Relaxed structures: TiSe

In TiSe, every Ti atom was replaced by Co, Zr or Sn. Each began in the structure of TiSe, and the atoms and the lattice relaxed within its symmetry.

SnSe (P63/mmc), unstable to distortion according to a learned potential, relaxed in PBEsol (ABINIT):
{"group": "P6_3/mmc", "cell": {"a": 4.066, "c": 7.445}, "sites": [["Se", "2d", "1/3", "2/3", 0.75], ["Sn", "2a", 0, 0, 0]]}

CoSe (P63/mmc), held on the lattice of TiSe, spin-polarized, relaxed in PBEsol (ABINIT):
{"group": "P6_3/mmc", "cell": {"a": 3.361, "c": 6.76}, "sites": [["Co", "2a", 0, 0, 0], ["Se", "2d", "1/3", "2/3", 0.75]]}
